Relaxed structures: GaAlSb2

In GaAlSb2, one Ga atom in 8 was replaced by Si, Cd or Sn. All runs used one cell of 32 atoms, in which the atoms and the lattice relaxed.

GaAlSb2 (Pca21), relaxed in PBEsol (our DFT code):
{"group": "Pca2_1", "cell": {"a": 7.486, "b": 7.486, "c": 7.478}, "sites": [["Al", "4a", 0.1568, 0.4065, 0.1561], ["Ga", "4a", 0.1564, 0.9073, 0.3428], ["Sb", "4a", 0.1395, 0.109, 0.6404], ["Sb", "4a", 0.1399, 0.6119, 0.8606]]}

GaAlSb2 (Pca21), relaxed in N12 (VASP):
{"group": "Pca2_1", "cell": {"a": 7.454, "b": 7.456, "c": 7.444}, "sites": [["Al", "4a", 0.1545, 0.9048, 0.154], ["Ga", "4a", 0.1544, 0.4046, 0.3451], ["Sb", "4a", 0.1417, 0.1074, 0.8579], ["Sb", "4a", 0.1428, 0.6085, 0.6429]]}

GaAlSb2 (Pca21), relaxed in HSE06 (our DFT code):
{"group": "Pca2_1", "cell": {"a": 7.516, "b": 7.516, "c": 7.512}, "sites": [["Al", "4a", 0.1575, 0.5925, 0.8427], ["Ga", "4a", 0.1578, 0.0919, 0.6581], ["Sb", "4a", 0.1404, 0.8912, 0.359], ["Sb", "4a", 0.1406, 0.3899, 0.1402]]}

Si substituting for Ga in GaAlSb2 (Pca21), 1 in 8, relaxed in r2SCAN (our DFT code):
32
Lattice="0.036 7.5295 7.5225 -0.0042 -7.5613 7.5542 7.5495 0.0042 7.5542" pbc="T T T"
Ga 1.194 -0.696 2.588
Sb 1.084 0.795 4.859
Ga 2.61 -0.723 6.368
Sb 1.118 4.554 6.443
Sb 1.043 -2.937 6.51
Sb 6.505 -0.826 8.606
Sb 2.729 0.78 8.621
Al 1.193 -4.506 8.722
Al 4.956 -3.066 8.727
Al 1.239 3.043 8.678
Ga 1.181 -0.7 10.141
Ga 4.987 0.682 10.119
Sb 2.7 -2.963 10.247
Sb 6.495 2.936 10.228
Sb 2.711 4.572 10.248
Sb 4.876 -0.825 12.375
Sb 1.102 0.793 12.397
Sb 4.896 6.688 12.368
Al 2.632 -4.529 12.468
Al 6.379 -3.084 12.495
Al 2.601 3.063 12.501
Al 6.433 4.435 12.479
Ga 6.363 -6.859 13.916
Ga 2.625 -0.766 13.865
Ga 6.359 0.703 13.916
Sb 4.857 -4.603 14.03
Sb 4.864 2.956 14.003
Sb 2.765 0.763 16.119
Al 4.954 -3.076 16.291
Sb 6.407 -0.739 16.25
Si 4.906 0.764 17.755
Sb 6.539 2.927 17.76

Si substituting for Ga in GaAlSb2 (Pca21), 1 in 8, relaxed in PBEsol (our DFT code):
32
Lattice="0.0491 7.4678 7.4594 -0.0003 -7.5105 7.5021 7.501 0.0033 7.5052" pbc="T T T"
Ga 1.193 -0.684 2.566
Sb 1.054 0.801 4.807
Ga 2.597 -0.713 6.313
Sb 1.132 4.51 6.385
Sb 0.997 -2.87 6.509
Sb 6.505 -0.854 8.512
Sb 2.747 0.777 8.541
Al 1.254 3.01 8.604
Al 1.204 -4.482 8.659
Al 4.93 -3.046 8.672
Ga 4.979 0.651 10.029
Ga 1.175 -0.688 10.06
Sb 2.7 -2.918 10.189
Sb 6.477 2.879 10.166
Sb 2.712 4.548 10.195
Al 2.657 -4.536 12.345
Sb 4.84 -0.842 12.26
Sb 1.092 0.801 12.293
Sb 4.862 6.61 12.251
Al 6.341 -3.073 12.41
Al 2.572 3.055 12.431
Al 6.41 4.386 12.386
Ga 2.62 -0.774 13.748
Ga 6.321 -6.82 13.817
Ga 6.312 0.684 13.825
Sb 4.82 2.916 13.913
Sb 4.819 -4.594 13.961
Sb 2.79 0.757 15.973
Al 4.941 -3.054 16.19
Sb 6.363 -0.724 16.152
Sb 6.528 2.87 17.644
Si 4.852 0.783 17.663

Si substituting for Ga in GaAlSb2 (Pca21), 1 in 8, relaxed in N12 (VASP) (doubtful: this method may have relaxed the cell to another structure than the given one):
32
Lattice="0.1248 7.3583 7.3477 -0.0029 -7.477 7.4664 7.4669 0.0044 7.4679" pbc="T T T"
Ga 1.15 -0.738 2.612
Sb 1.055 0.77 4.802
Sb 1.356 4.232 6.112
Ga 2.638 -0.739 6.28
Sb 0.911 -2.782 6.561
Sb 6.535 -0.93 8.396
Sb 2.777 0.754 8.475
Al 1.303 2.962 8.453
Al 1.212 -4.517 8.572
Al 4.854 -2.994 8.587
Ga 5.017 0.595 9.926
Ga 1.156 -0.673 9.962
Sb 2.67 -2.918 10.085
Sb 6.486 2.834 10.067
Sb 2.742 4.416 10.097
Al 2.985 -4.843 11.944
Sb 4.96 6.516 12.127
Sb 4.876 -0.877 12.16
Sb 1.186 0.757 12.211
Al 6.371 -3.062 12.284
Al 6.486 4.292 12.285
Al 2.555 3.034 12.367
Ga 2.655 -0.903 13.617
Ga 6.321 -6.744 13.771
Ga 6.275 0.634 13.788
Sb 4.83 2.879 13.756
Sb 4.855 -4.531 13.875
Sb 2.814 0.626 15.861
Al 4.974 -3.029 16.113
Sb 6.224 -0.631 16.189
Sb 6.54 2.825 17.423
Si 4.65 0.961 17.755

Si substituting for Ga in GaAlSb2 (Pca21), 1 in 8, relaxed in HSE06 (our DFT code):
32
Lattice="0.0385 7.5042 7.4971 -0.0047 -7.539 7.5318 7.5289 0.0042 7.5313" pbc="T T T"
Ga 1.193 -0.695 2.582
Sb 1.069 0.803 4.835
Ga 2.599 -0.716 6.338
Sb 1.118 4.536 6.417
Sb 1.026 -2.918 6.502
Sb 6.498 -0.838 8.569
Sb 2.733 0.784 8.583
Al 1.242 3.033 8.647
Al 1.199 -4.491 8.699
Al 4.943 -3.061 8.705
Ga 1.179 -0.69 10.107
Ga 4.981 0.671 10.082
Sb 2.7 -2.946 10.222
Sb 6.487 2.916 10.198
Sb 2.709 4.558 10.221
Sb 4.861 -0.835 12.328
Sb 4.882 6.658 12.313
Al 2.633 -4.525 12.421
Sb 1.097 0.799 12.359
Al 6.42 4.415 12.437
Al 6.358 -3.083 12.457
Al 2.588 3.06 12.47
Ga 2.619 -0.769 13.82
Ga 6.341 -6.839 13.872
Ga 6.332 0.695 13.877
Sb 4.837 -4.593 13.996
Sb 4.847 2.948 13.962
Sb 2.769 0.761 16.069
Al 4.949 -3.067 16.25
Sb 6.383 -0.733 16.21
Si 4.888 0.767 17.71
Sb 6.525 2.903 17.706

Cd substituting for Ga in GaAlSb2 (Pca21), 1 in 8, relaxed in r2SCAN (our DFT code):
32
Lattice="0.0558 7.5269 7.5179 -0.0018 -7.5841 7.5752 7.5797 0.0002 7.5736" pbc="T T T"
Ga 1.189 -0.697 2.576
Sb 1.111 0.78 4.861
Ga 2.632 -0.736 6.4
Sb 1.048 -2.934 6.532
Sb 1.116 4.584 6.463
Sb 6.52 -0.836 8.634
Sb 2.747 0.805 8.63
Al 1.164 -4.53 8.729
Al 1.28 3.104 8.732
Al 4.996 -3.096 8.767
Ga 1.212 -0.736 10.111
Ga 4.991 0.688 10.154
Sb 2.716 -3.003 10.256
Sb 6.524 2.929 10.287
Sb 2.804 4.614 10.269
Sb 4.864 -0.838 12.406
Sb 1.082 0.787 12.351
Al 2.641 -4.541 12.504
Al 6.419 -3.065 12.52
Al 2.643 3.039 12.5
Sb 4.919 6.642 12.451
Al 6.416 4.412 12.566
Ga 2.582 -0.731 13.873
Ga 6.419 0.645 13.929
Ga 6.382 -6.896 13.956
Sb 4.896 -4.624 14.043
Sb 4.885 2.872 14.065
Sb 6.602 -0.912 16.126
Sb 2.698 0.759 16.097
Al 5.037 -3.109 16.307
Cd 4.961 0.73 17.762
Sb 6.642 2.982 17.811

Cd substituting for Ga in GaAlSb2 (Pca21), 1 in 8, relaxed in PBEsol (our DFT code):
32
Lattice="0.0567 7.4745 7.461 -0.0018 -7.5326 7.5191 7.5194 0.0003 7.5176" pbc="T T T"
Ga 1.182 -0.691 2.558
Sb 1.081 0.788 4.81
Ga 2.61 -0.727 6.349
Sb 1.099 4.566 6.427
Sb 1.021 -2.889 6.506
Sb 6.496 -0.854 8.545
Sb 2.75 0.819 8.544
Al 1.156 -4.5 8.664
Al 4.957 -3.075 8.7
Al 1.288 3.091 8.672
Ga 1.208 -0.722 10.026
Ga 4.96 0.674 10.07
Sb 2.708 -2.961 10.195
Sb 6.493 2.882 10.235
Sb 2.808 4.606 10.221
Sb 1.052 0.805 12.234
Sb 4.8 -0.854 12.287
Sb 4.867 6.584 12.335
Al 2.627 -4.519 12.403
Al 6.367 -3.042 12.429
Al 2.614 3.021 12.411
Al 6.357 4.369 12.485
Ga 2.552 -0.719 13.757
Ga 6.358 0.628 13.817
Ga 6.332 -6.852 13.851
Sb 4.844 -4.612 13.958
Sb 4.818 2.821 13.983
Sb 6.55 -0.904 16.005
Sb 2.702 0.764 15.963
Al 5.008 -3.093 16.192
Cd 4.916 0.733 17.637
Sb 6.605 2.937 17.693

Cd substituting for Ga in GaAlSb2 (Pca21), 1 in 8, relaxed in N12 (VASP):
32
Lattice="0.0634 7.4432 7.4213 -0.0001 -7.5088 7.487 7.4902 -0.001 7.4859" pbc="T T T"
Ga 1.156 -0.717 2.57
Sb 1.113 0.766 4.815
Ga 2.628 -0.753 6.353
Sb 1.127 4.5 6.363
Sb 1.034 -2.91 6.456
Sb 6.448 -0.849 8.521
Sb 2.716 0.807 8.532
Al 1.115 -4.5 8.6
Al 4.922 -3.05 8.637
Al 1.281 3.069 8.61
Ga 1.189 -0.755 9.993
Ga 4.929 0.687 10.041
Sb 2.681 -3 10.113
Sb 6.448 2.903 10.171
Sb 2.797 4.556 10.152
Sb 1.083 0.791 12.189
Al 2.651 -4.537 12.314
Sb 4.808 -0.845 12.252
Al 2.628 2.991 12.332
Sb 4.889 6.555 12.305
Al 6.37 -3.003 12.355
Al 6.357 4.354 12.422
Ga 2.558 -0.747 13.708
Ga 6.334 -6.804 13.809
Ga 6.357 0.632 13.779
Sb 4.854 -4.561 13.862
Sb 4.816 2.828 13.899
Sb 2.654 0.748 15.905
Sb 6.49 -0.894 15.968
Al 4.981 -3.077 16.095
Cd 4.858 0.78 17.6
Sb 6.581 2.969 17.586

Sn substituting for Ga in GaAlSb2 (Pca21), 1 in 8, relaxed in r2SCAN (our DFT code) (doubtful: the cells may differ in a second way, such as a distortion that only some of them made, so their differences needn't come from the stated change):
32
Lattice="0.1102 7.5157 7.5152 0.0003 -7.6186 7.618 7.6199 0.0036 7.6219" pbc="T T T"
Ga 1.188 -0.722 2.615
Sb 1.125 0.744 4.901
Ga 2.644 -0.757 6.449
Sb 1.266 4.456 6.362
Sb 1.05 -2.948 6.571
Sb 6.597 -0.864 8.654
Sb 2.8 0.758 8.677
Al 1.412 3.083 8.682
Al 1.173 -4.552 8.758
Al 5 -3.074 8.783
Ga 1.212 -0.732 10.143
Ga 5.071 0.64 10.164
Sb 2.723 -3.019 10.27
Sb 6.573 2.905 10.298
Sb 2.853 4.584 10.304
Al 2.816 -4.712 12.422
Sb 4.947 -0.847 12.44
Sb 1.143 0.762 12.394
Al 6.477 -3.071 12.596
Al 2.684 3.03 12.551
Al 6.565 4.314 12.604
Sb 5.052 6.558 12.582
Ga 2.638 -0.845 13.828
Ga 6.445 0.622 14.023
Ga 6.449 -6.903 14.06
Sb 4.97 -4.632 14.124
Sb 4.942 2.867 14.099
Sb 2.691 0.662 16.068
Al 5.098 -3.118 16.412
Sb 6.485 -0.758 16.382
Sb 6.792 3.055 17.811
Sn 4.807 0.923 18.058

Sn substituting for Ga in GaAlSb2 (Pca21), 1 in 8, relaxed in PBEsol (our DFT code) (doubtful: the cells may differ in a second way, such as a distortion that only some of them made, so their differences needn't come from the stated change):
32
Lattice="0.134 7.4426 7.4425 0.0013 -7.5673 7.5672 7.5641 0.0041 7.5727" pbc="T T T"
Ga 1.19 -0.717 2.608
Sb 1.079 0.755 4.858
Sb 1.288 4.404 6.297
Ga 2.641 -0.75 6.385
Sb 0.974 -2.853 6.601
Sb 6.633 -0.936 8.516
Sb 2.847 0.778 8.569
Al 1.477 3.086 8.624
Al 1.184 -4.543 8.694
Al 4.953 -3.054 8.72
Ga 1.219 -0.699 10.016
Ga 5.09 0.575 10.042
Sb 2.709 -2.961 10.214
Sb 6.575 2.814 10.261
Sb 2.908 4.576 10.28
Sb 1.114 0.794 12.239
Al 2.853 -4.735 12.282
Sb 4.882 -0.892 12.292
Sb 5.038 6.458 12.443
Al 6.434 -3.068 12.498
Al 2.64 3.029 12.491
Al 6.523 4.216 12.547
Ga 2.597 -0.841 13.669
Ga 6.372 0.556 13.915
Ga 6.402 -6.852 13.957
Sb 4.866 2.772 14.028
Sb 4.923 -4.616 14.067
Sb 2.729 0.631 15.905
Al 5.126 -3.112 16.329
Sb 6.42 -0.728 16.295
Sb 6.799 2.99 17.668
Sn 4.705 0.992 18.01

Sn substituting for Ga in GaAlSb2 (Pca21), 1 in 8, relaxed in N12 (VASP) (doubtful: the cells may differ in a second way, such as a distortion that only some of them made, so their differences needn't come from the stated change):
32
Lattice="0.1211 7.4175 7.4092 0.0006 -7.5315 7.523 7.5223 0.0034 7.5271" pbc="T T T"
Ga 1.167 -0.744 2.624
Sb 1.104 0.738 4.861
Sb 1.279 4.363 6.256
Ga 2.657 -0.773 6.379
Sb 0.971 -2.863 6.552
Sb 6.574 -0.93 8.472
Sb 2.808 0.777 8.543
Al 1.152 -4.548 8.621
Al 4.893 -3.022 8.635
Al 1.445 3.064 8.57
Ga 1.19 -0.71 9.974
Ga 5.052 0.588 9.998
Sb 2.674 -2.987 10.129
Sb 6.524 2.833 10.188
Sb 2.876 4.528 10.211
Al 2.831 -4.706 12.215
Sb 4.877 -0.881 12.24
Sb 1.125 0.797 12.189
Al 6.421 -3.037 12.392
Al 2.619 3.02 12.421
Sb 5.03 6.445 12.401
Al 6.492 4.217 12.464
Ga 2.591 -0.848 13.608
Ga 6.389 -6.783 13.885
Ga 6.345 0.572 13.862
Sb 4.841 2.792 13.929
Sb 4.912 -4.551 13.955
Sb 2.67 0.622 15.845
Al 5.08 -3.085 16.222
Sb 6.342 -0.712 16.237
Sb 6.728 3.028 17.535
Sn 4.645 1.027 17.935
